Relaxed structures: GaP

Films of GaP were cut with (10-10) or (11-20) faces. Each has the bulk's composition, and bare surfaces. The in-plane lattice was held at the bulk's, and all atoms relaxed.

The (10-10) surface of GaP (P63mc), 13.3 Å film, relaxed in PBEsol (VASP):
16
Lattice="3.8306 0 0 0 6.3154 0 0 0 24.0579" pbc="T T F"
P 1.915 3.881 6.28
Ga 1.915 6.014 6.991
Ga 0 3.285 7.512
P 0 0.87 7.6
Ga 0 0.033 9.849
P 0 3.986 9.787
P 1.915 0.847 10.937
Ga 1.915 3.213 10.901
P 1.915 4.005 13.121
Ga 1.915 0.055 13.157
Ga 0 3.191 14.209
P 0 0.829 14.271
Ga 0 0.127 16.546
P 0 4.028 16.458
Ga 1.915 2.856 17.067
P 1.915 0.723 17.778
